Relaxed structures: TiO

In TiO, one Ti atom in 18 (3-fold site) was replaced by Nb, Ag or Pb. All runs used one cell of 36 atoms, in which the atoms and the lattice relaxed.

TiO (P-62m), relaxed in HSE03:
{"group": "P-62m", "cell": {"a": 4.953, "c": 2.857}, "sites": [["O", "3f", 0, 0.606, 0], ["Ti", "1a", 0, 0, 0], ["Ti", "2d", "1/3", "2/3", 0.5]]}

Nb substituting for Ti (3-fold site) in TiO (P-62m), 1 in 18, relaxed in r2SCAN:
{"group": "R3m", "cell": {"a": 8.651, "c": 17.214}, "sites": [["Nb", "3a", 0, 0, 0.9999], ["O", "9b", 0.0635, 0.5318, 0.6667], ["O", "9b", 0.0701, 0.5351, 0.4996], ["O", "9b", 0.0703, 0.5351, 0.8332], ["O", "9b", 0.0703, 0.5351, 0.1672], ["O", "9b", 0.0705, 0.5353, 0.3333], ["O", "9b", 0.0705, 0.5353, 0], ["Ti", "3a", 0, 0, 0.1662], ["Ti", "3a", 0, 0, 0.3336], ["Ti", "3a", 0, 0, 0.5002], ["Ti", "3a", 0, 0, 0.6665], ["Ti", "3a", 0, 0, 0.8335], ["Ti", "18c", 0, 0.3349, 0.0835], ["Ti", "18c", 0.0002, 0.335, 0.9165]]}

Nb substituting for Ti (3-fold site) in TiO (P-62m), 1 in 18, relaxed in PBEsol:
{"group": "R3m", "cell": {"a": 8.611, "c": 17.044}, "sites": [["Nb", "3a", 0, 0, 0.9999], ["O", "9b", 0.0633, 0.5317, 0.6667], ["O", "9b", 0.0698, 0.5349, 0.4997], ["O", "9b", 0.0699, 0.5349, 0.8332], ["O", "9b", 0.07, 0.535, 0.1671], ["O", "9b", 0.0702, 0.5351, 0], ["O", "9b", 0.0703, 0.5351, 0.3333], ["Ti", "3a", 0, 0, 0.1661], ["Ti", "3a", 0, 0, 0.3336], ["Ti", "3a", 0, 0, 0.5002], ["Ti", "3a", 0, 0, 0.6665], ["Ti", "3a", 0, 0, 0.8336], ["Ti", "18c", 0, 0.3348, 0.9165], ["Ti", "18c", 0.0016, 0.3335, 0.4168]]}

Nb substituting for Ti (3-fold site) in TiO (P-62m), 1 in 18, relaxed in HSE06:
{"group": "R3m", "cell": {"a": 8.591, "c": 17.179}, "sites": [["Nb", "3a", 0, 0, 0.9999], ["O", "9b", 0.0633, 0.5317, 0.6667], ["O", "9b", 0.07, 0.535, 0.4994], ["O", "9b", 0.0702, 0.5351, 0.1672], ["O", "9b", 0.0702, 0.5351, 0.8333], ["O", "9b", 0.0705, 0.5352, 0.3333], ["O", "9b", 0.0705, 0.5353, 0], ["Ti", "3a", 0, 0, 0.1667], ["Ti", "3a", 0, 0, 0.3337], ["Ti", "3a", 0, 0, 0.5002], ["Ti", "3a", 0, 0, 0.6664], ["Ti", "3a", 0, 0, 0.8331], ["Ti", "18c", 0.0002, 0.3349, 0.0834], ["Ti", "18c", 0.0005, 0.3351, 0.9166]]}

Nb substituting for Ti (3-fold site) in TiO (P-62m), 1 in 18, relaxed in HSE03:
{"group": "R3m", "cell": {"a": 8.601, "c": 17.172}, "sites": [["Nb", "3a", 0, 0, 0.9999], ["O", "9b", 0.0634, 0.5317, 0.6667], ["O", "9b", 0.0701, 0.5351, 0.4994], ["O", "9b", 0.0703, 0.5351, 0.1672], ["O", "9b", 0.0703, 0.5352, "5/6"], ["O", "9b", 0.0706, 0.5353, 0.3333], ["O", "9b", 0.0706, 0.5353, 0], ["Ti", "3a", 0, 0, 0.1666], ["Ti", "3a", 0, 0, 0.3337], ["Ti", "3a", 0, 0, 0.5002], ["Ti", "3a", 0, 0, 0.6664], ["Ti", "3a", 0, 0, 0.8332], ["Ti", "18c", 0.0002, 0.3349, 0.0834], ["Ti", "18c", 0.0005, 0.335, 0.9166]]}

Ag substituting for Ti (3-fold site) in TiO (P-62m), 1 in 18, relaxed in r2SCAN:
{"group": "R3m", "cell": {"a": 8.688, "c": 17.19}, "sites": [["Ag", "3a", 0, 0, 0.9752], ["O", "9b", 0.0436, 0.5218, 0.6691], ["O", "9b", 0.0694, 0.5347, 0.9994], ["O", "9b", 0.0695, 0.5347, 0.3327], ["O", "9b", 0.0711, 0.5356, 0.1677], ["O", "9b", 0.0728, 0.5364, 0.4988], ["O", "9b", 0.0736, 0.5368, 0.8328], ["Ti", "3a", 0, 0, 0.1696], ["Ti", "3a", 0, 0, 0.3331], ["Ti", "3a", 0, 0, 0.5005], ["Ti", "3a", 0, 0, 0.6657], ["Ti", "3a", 0, 0, 0.823], ["Ti", "18c", 0.0004, 0.3308, 0.2504], ["Ti", "18c", 0.0015, 0.3375, 0.0833]]}

Ag substituting for Ti (3-fold site) in TiO (P-62m), 1 in 18, relaxed in PBEsol:
{"group": "R3m", "cell": {"a": 8.643, "c": 17.036}, "sites": [["Ag", "3a", 0, 0, 0.9774], ["O", "9b", 0.0421, 0.5211, 0.668], ["O", "9b", 0.0688, 0.5344, 0.9986], ["O", "9b", 0.0695, 0.5347, 0.332], ["O", "9b", 0.0711, 0.5356, 0.1666], ["O", "9b", 0.0725, 0.5362, 0.4981], ["O", "9b", 0.073, 0.5365, 0.8322], ["Ti", "3a", 0, 0, 0.1682], ["Ti", "3a", 0, 0, 0.3323], ["Ti", "3a", 0, 0, 0.4998], ["Ti", "3a", 0, 0, 0.665], ["Ti", "3a", 0, 0, 0.8232], ["Ti", "18c", 0.0017, 0.3375, 0.0826], ["Ti", "18c", 0.0024, 0.3356, 0.916]]}

Ag substituting for Ti (3-fold site) in TiO (P-62m), 1 in 18, relaxed in HSE06:
{"group": "R3m", "cell": {"a": 8.645, "c": 17.107}, "sites": [["Ag", "3a", 0, 0, 0.9769], ["O", "9b", 0.042, 0.521, 0.6688], ["O", "9b", 0.0696, 0.5348, 0.9994], ["O", "9b", 0.0699, 0.5349, 0.3325], ["O", "9b", 0.0711, 0.5355, 0.1676], ["O", "9b", 0.0734, 0.5367, 0.4988], ["O", "9b", 0.0739, 0.5369, 0.833], ["Ti", "3a", 0, 0, 0.17], ["Ti", "3a", 0, 0, 0.3331], ["Ti", "3a", 0, 0, 0.5002], ["Ti", "3a", 0, 0, 0.6655], ["Ti", "3a", 0, 0, 0.8227], ["Ti", "18c", 0.0008, 0.3305, 0.2504], ["Ti", "18c", 0.0014, 0.3374, 0.0832]]}

Ag substituting for Ti (3-fold site) in TiO (P-62m), 1 in 18, relaxed in HSE03:
{"group": "R3m", "cell": {"a": 8.653, "c": 17.11}, "sites": [["Ag", "3a", 0, 0, 0.9765], ["O", "9b", 0.0417, 0.5208, 0.668], ["O", "9b", 0.0696, 0.5348, 0.9987], ["O", "9b", 0.0699, 0.535, 0.3318], ["O", "9b", 0.0712, 0.5356, 0.1668], ["O", "9b", 0.0734, 0.5367, 0.4981], ["O", "9b", 0.0739, 0.537, 0.8322], ["Ti", "3a", 0, 0, 0.1692], ["Ti", "3a", 0, 0, 0.3323], ["Ti", "3a", 0, 0, 0.4995], ["Ti", "3a", 0, 0, 0.6649], ["Ti", "3a", 0, 0, 0.8222], ["Ti", "18c", 0.0007, 0.3306, 0.2496], ["Ti", "18c", 0.0014, 0.3375, 0.0824]]}

Pb substituting for Ti (3-fold site) in TiO (P-62m), 1 in 18, relaxed in r2SCAN:
{"group": "R3m", "cell": {"a": 8.768, "c": 17.082}, "sites": [["O", "9b", 0.0301, 0.515, 0.6666], ["O", "9b", 0.0681, 0.534, 0.0002], ["O", "9b", 0.0707, 0.5354, 0.8313], ["O", "9b", 0.0711, 0.5356, 0.3333], ["O", "9b", 0.0712, 0.5356, 0.5008], ["O", "9b", 0.072, 0.536, 0.1678], ["Pb", "3a", 0, 0, 0.9997], ["Ti", "3a", 0, 0, 0.1667], ["Ti", "3a", 0, 0, 0.3333], ["Ti", "3a", 0, 0, 0.5005], ["Ti", "3a", 0, 0, 0.667], ["Ti", "3a", 0, 0, 0.8326], ["Ti", "18c", 0.0009, 0.3388, 0.084], ["Ti", "18c", 0.002, 0.3396, 0.916]]}

Pb substituting for Ti (3-fold site) in TiO (P-62m), 1 in 18, relaxed in PBEsol:
{"group": "R3m", "cell": {"a": 8.722, "c": 16.94}, "sites": [["O", "9b", 0.0291, 0.5145, 0.6666], ["O", "9b", 0.0676, 0.5338, 0.0002], ["O", "9b", 0.0706, 0.5353, 0.8316], ["O", "9b", 0.0708, 0.5354, 0.3333], ["O", "9b", 0.0711, 0.5356, 0.5006], ["O", "9b", 0.0718, 0.5359, 0.1678], ["Pb", "3a", 0, 0, 0.9997], ["Ti", "3a", 0, 0, 0.167], ["Ti", "3a", 0, 0, 0.3333], ["Ti", "3a", 0, 0, 0.5005], ["Ti", "3a", 0, 0, 0.6669], ["Ti", "3a", 0, 0, 0.8322], ["Ti", "18c", 0.0009, 0.3387, 0.0841], ["Ti", "18c", 0.002, 0.3393, 0.9159]]}

Pb substituting for Ti (3-fold site) in TiO (P-62m), 1 in 18, relaxed in HSE06:
{"group": "R3m", "cell": {"a": 8.717, "c": 17.002}, "sites": [["O", "9b", 0.0303, 0.5151, 0.6666], ["O", "9b", 0.0682, 0.5341, 0.0002], ["O", "9b", 0.0703, 0.5352, 0.8312], ["O", "9b", 0.0708, 0.5354, 0.501], ["O", "9b", 0.0716, 0.5358, 0.3333], ["O", "9b", 0.0719, 0.5359, 0.1677], ["Pb", "3a", 0, 0, 0.9998], ["Ti", "3a", 0, 0, 0.1665], ["Ti", "3a", 0, 0, 0.3332], ["Ti", "3a", 0, 0, 0.5001], ["Ti", "3a", 0, 0, 0.6672], ["Ti", "3a", 0, 0, 0.8332], ["Ti", "18c", 0.0012, 0.3387, 0.0841], ["Ti", "18c", 0.002, 0.3394, 0.9159]]}

Pb substituting for Ti (3-fold site) in TiO (P-62m), 1 in 18, relaxed in HSE03:
{"group": "R3m", "cell": {"a": 8.726, "c": 17.006}, "sites": [["O", "9b", 0.0301, 0.5151, 0.6666], ["O", "9b", 0.0683, 0.5342, 0.0002], ["O", "9b", 0.0705, 0.5352, 0.8312], ["O", "9b", 0.071, 0.5355, 0.5009], ["O", "9b", 0.0717, 0.5358, 0.3333], ["O", "9b", 0.0721, 0.536, 0.1678], ["Pb", "3a", 0, 0, 0.9998], ["Ti", "3a", 0, 0, 0.1666], ["Ti", "3a", 0, 0, 0.3332], ["Ti", "3a", 0, 0, 0.5001], ["Ti", "3a", 0, 0, 0.6672], ["Ti", "3a", 0, 0, 0.833], ["Ti", "18c", 0.0011, 0.3387, 0.0841], ["Ti", "18c", 0.002, 0.3395, 0.9159]]}
